Fe4Zn3 (I4/mmm)

The starting structure is a calculated one from the Alexandria database (agm003257939).

Method
We optimised the atoms and lattice with plane-wave PBEsol, keeping the symmetry. We then ran the hybrid HSE06 on the result. For comparison we relaxed it with r2SCAN.

Computing times, on virtual CPUs of a shared AMD EPYC server
Method | k-points | One run
PBEsol | 12×12×12 | 1.9 min on 1 CPU
r2SCAN | 12×12×12 | 67 s on 2 CPUs
HSE06 | 11×11×11 | 74 s on 16 CPUs
PBEsol+DMFT (w2dynamics) | 12×12×12 | not given
One run is the wall time to compute the 7-atom cell from scratch, at fixed geometry with those k-points, plus any analysis of its bands, orbitals and charges, which differs between methods. DMFT's k-points and times are for primitive cells, which can have fewer atoms, and one run covers its bands and all the iterations of its loop.

HSE06 tends to make a metal's bands too wide and its moments too large, so a GGA is often nearer to measurement. The density of states is a broadened average over interpolated bands, and can be 20% or more from the value at the Fermi level itself. The spins were started parallel, and another order may lie lower.

Structure
The crystal is tetragonal (I4/mmm). Its primitive cell in extended XYZ format, in Å:
7
Lattice="0 -2.8917 0 -2.8917 0 0 1.4459 -1.4459 -9.9844" pbc="T T T"
Fe -1.446 -1.446 -7.32
Fe 0 -2.892 -2.665
Fe -1.446 -1.446 -1.493
Fe 0 -2.892 -8.492
Zn 0 0 0
Zn -1.446 -1.446 -4.169
Zn 0 -2.892 -5.816

Stability
At 0 K, PBEsol finds no imaginary vibration at the zone centre, though r2SCAN finds almost no stiffness against one strain. In PBEsol it is unstable against its elements.

Properties
Property | Method and value
Formation energy (eV/atom) | PBEsol gives 0.049
Spin moment per atom (μB) | PBEsol gives 1.12, HSE06 gives 1.56, r2SCAN gives 1.49
Volume per atom (Å³) | PBEsol gives 11.93
Bulk modulus (GPa) | PBEsol gives 132
Density of states at E_F (states/eV per atom) | PBEsol gives 0.94, HSE06 gives 0.36, r2SCAN gives 0.59
Shear modulus (GPa) | PBEsol gives 57

It has no band gap in PBEsol, and the states at the Fermi level are mainly Fe d. It has none in HSE06 either. The machine-learned potential SevenNet-0 has no result, as it relaxes the parent to another structure. Dynamical mean-field theory (PBEsol+DMFT in w2dynamics; U = 6.6 eV and J = 0.82 eV on Fe d) describes the paramagnet at 600 K. Such results depend on U and J. The paramagnet is a metal whose quasiparticles are damped, so its mass enhancement is rough. It has a mass enhancement of 3.2 and unscreened d moments of up to 1.4 μB.